Triclinic Li8Cu3Cr2O10 from first principles

The starting structure is that of Na8Cu5O10 (Cm), with the Cu on one of its sites replaced by Cr, and Na replaced by Li.

VASP relaxed the atoms and the lattice in PBE+U, with PBE PAW potentials (Li_sv, O, Cr_pv, Cu), a 520 eV cutoff, Gaussian smearing of 0.05 eV, U = 3.7 eV on Cr d and 4×4×5 k-points along the computed cell's own vectors. r2SCAN was run once at that geometry, with no U, from the same starting spins. Its potential for Cr has the 3p shell in the core. The spins are collinear and spin–orbit coupling is left out, so no moment has an orbital part. An atom's moment is the part within a sphere round it, so the atoms' moments needn't add up to the cell's. In a test, such moments on V to Ni lay typically 0.2 to 0.4 μB from measured ordered moments. In a test, a search of spin orders like the one below ended with antiparallel spins for three in four known antiferromagnets, and with parallel ones for seven in eight ferromagnets.

Computing times, on virtual CPUs of a shared server
Method | k-points | Work | Runs | Total CPU time
PBE+U (VASP) | 4×4×5 | 1 cell of 23 atoms, relaxed | 15 | 66 h
r2SCAN (VASP) | 4×4×5 | 1 cell of 23 atoms, fixed geometry | 1 | 4.5 h
A total includes any relaxation, mostly from another method's geometry, and further runs for band edges, spin states, other properties or references, whose cells and meshes can differ.

The atoms moved far, or the cell changed much in shape, as it relaxed. So its bonds may not be those of the starting structure. The relaxed crystal lies within 0.1 Å of the higher symmetry Cm. In a test of crystals so near a higher symmetry, about one in twenty had stopped over 1 meV per atom short of its minimum. The PBE+U formation energy is against the pure elements, each relaxed by the same method but with no U on Cr. It includes the fitted corrections of Wang et al. (2021) that the Materials Project uses: −0.687 eV for each O and −1.999 eV for each Cr. In a test on known compounds, such values lay typically 0.05 eV per atom from measured enthalpies, and over 0.18 in one case of ten. It doesn't show whether the crystal is stable against other compounds.

Property | Method and value
Net spin moment of the 23-atom cell | PBE+U gives 1.00 μB, r2SCAN gives 1.00 μB
Formation energy | PBE+U gives −1.766 eV/atom
Volume | PBE+U gives 10.28 Å³ per atom

In PBE+U the state given has antiparallel spins that don't cancel, and a gap at the computed k-points. Its spins started with sizes of 4 μB on Cr and 1 μB on some of the Cu. The crystal was first relaxed from a start with parallel spins, and two other patterns of signs were then tried at that geometry. The lower lay 49 meV per atom of Cr or Cu below the first state, so it was relaxed in its turn and is the one given. The first had parallel spins, with a net moment of 8.05 μB for this cell. An order that wasn't tried may lie lower. The relaxation kept the symmetry of the atoms and their starting spins. Any distortions of under 0.02 Å were then averaged out. The crystal started in the space group Cm and ended in P1. That change may belong to this one state at 0 K, and need not be seen in a sample.

The crystal is triclinic, P1 (No. 1), with a = 5.441 Å, b = 6.604 Å, c = 7.671 Å, α = 64.7°, β = 82.5°, γ = 71.7°. These and the sites are of the conventional cell, and the computed one has 23 atoms.

Element | Site | Position | Spin moment in PBE+U (μB) | Spin moment in r2SCAN (μB)
Li | 1a | 0.6245, 0.5250, 0.7762 | 0.00 | 0.00
Li | 1a | 0.6796, 0.9428, 0.7733 | 0.00 | 0.00
Li | 1a | 0.8937, 0.5166, 0.0005 | 0.00 | 0.00
Li | 1a | 0.7995, 0.3199, 0.5478 | 0.00 | 0.00
Li | 1a | 0.6249, 0.3001, 0.2252 | 0.00 | 0.00
Li | 1a | 0.6767, 0.7158, 0.2261 | 0.00 | 0.00
Li | 1a | 0.7988, 0.8657, 0.4516 | 0.00 | 0.00
Li | 1a | 0.8341, 0.0947, 0.0013 | 0.00 | 0.00
O | 1a | 0.4922, 0.8577, 0.6093 | 0.13 | 0.18
O | 1a | 0.4994, 0.6169, 0.0006 | 0.20 | 0.20
O | 1a | 0.0006, 0.3759, 0.8073 | −0.12 | −0.17
O | 1a | 0.0022, 0.1827, 0.1913 | −0.08 | −0.04
O | 1a | 0.9693, 0.9980, 0.5817 | 0.13 | 0.08
O | 1a | 0.4906, 0.4673, 0.3915 | 0.06 | 0.00
O | 1a | 0.9526, 0.7858, 0.9989 | 0.17 | 0.17
O | 1a | 0.5343, 0.2557, 0.7830 | −0.10 | −0.06
O | 1a | 0.9710, 0.5790, 0.4165 | 0.05 | 0.11
O | 1a | 0.5334, 0.0379, 0.2178 | −0.06 | −0.11
Cr | 1a | 0.2470, 0.4213, 0.6011 | 2.91 | 2.84
Cr | 1a | 0.2469, 0.0209, 0.4007 | −2.91 | −2.84
Cu | 1a | 0.2193, 0.8218, 0.8025 | 0.52 | 0.59
Cu | 1a | 0.2191, 0.6250, 0.1965 | 0.51 | 0.57
Cu | 1a | 0.2853, 0.1976, 0.9994 | −0.49 | −0.57